Computed properties of Cs3RbLi2In2Br12 (R3m)

Cs3RbLi2In2Br12 was built from Cs2LiInCl6 (R-3m) by replacing 25% of the Cs by Rb in an ordered pattern, then replacing Cl by Br.

How was it computed?
Structure relaxed by r2SCAN in the program VASP. Relaxed separately: PBEsol (VASP) and the machine-learned potential PET-MAD-S 1.6.

Computing times, on virtual CPUs of a shared Intel Xeon server
Method | k-points | One run
r2SCAN (VASP) | 4×4×4 | 6.1 min on 16 CPUs
PBEsol (VASP) | 4×4×4 | 3.9 min on 8 CPUs
r2SCAN+rVV10 (VASP) | 4×4×4 | 29 min on 8 CPUs
PET-MAD-S 1.6 | n/a | under 1 s on 1 CPU
One run is the wall time to compute the 20-atom cell from scratch, at fixed geometry with those k-points, plus any analysis of its bands, orbitals and charges, which differs between methods.

The formation energy's elemental references include the Br2 molecule.

Where are the atoms?
Trigonal, R3m (No. 160, hexagonal axes), with a = 7.704 Å, c = 38.453 Å
Li 3a (0, 0, 0.4152), 3a (0, 0, 0.5851)
Br 9b (0.1642, 0.3284, 0.0403), 9b (0.5034, 0.0068, 0.2922), 9b (0.0089, 0.5044, 0.1254), 9b (0.1714, 0.3428, 0.2084)
In 3a (0, 0, 0.9998), 3a (0, 0, 0.5002)
Rb 3a (0, 0, 0.8763)
Cs 3a (0, 0, 0.7075), 3a (0, 0, 0.1251), 3a (0, 0, 0.2920)

What is known of its stability?
At 0 K, PET-MAD-S 1.6 finds it unstable, with imaginary vibration at the zone centre (down to 26i cm⁻¹).

What does the calculation predict?
Band gap (eV): r2SCAN gives 2.75, PBEsol gives 2.17
Formation energy (eV/atom): r2SCAN gives −1.734, PBEsol gives −1.536, PET-MAD-S 1.6 gives −1.743
Volume per atom (Å³): r2SCAN gives 32.94, PBEsol gives 31.79, PET-MAD-S 1.6 gives 32.68
Harmonic-mean electron mass (m_e): r2SCAN gives 0.602, PBEsol gives 0.491

In r2SCAN the gap is direct; the valence edge is mainly Br p; the conduction edge is mainly In s and Br p.